Relaxed structures: GeTe

In GeTe, every Te atom was replaced by S or Se. Each began in the structure of GeTe, and the atoms and the lattice relaxed within its symmetry.

GeTe (R3m), relaxed in PW91 (GPAW):
{"group": "R3m", "cell": {"a": 4.219, "c": 10.875}, "sites": [["Ge", "3a", 0, 0, 0.9949], ["Te", "3a", 0, 0, 0.5261]]}

GeS (R3m), relaxed in PW91 (GPAW):
{"group": "R3m", "cell": {"a": 3.809, "c": 9.938}, "sites": [["Ge", "3a", 0, 0, 0.9928], ["S", "3a", 0, 0, 0.5282]]}

GeSe (R3m), relaxed in PW91 (GPAW):
{"group": "R3m", "cell": {"a": 3.97, "c": 10.32}, "sites": [["Ge", "3a", 0, 0, 0.9937], ["Se", "3a", 0, 0, 0.5273]]}
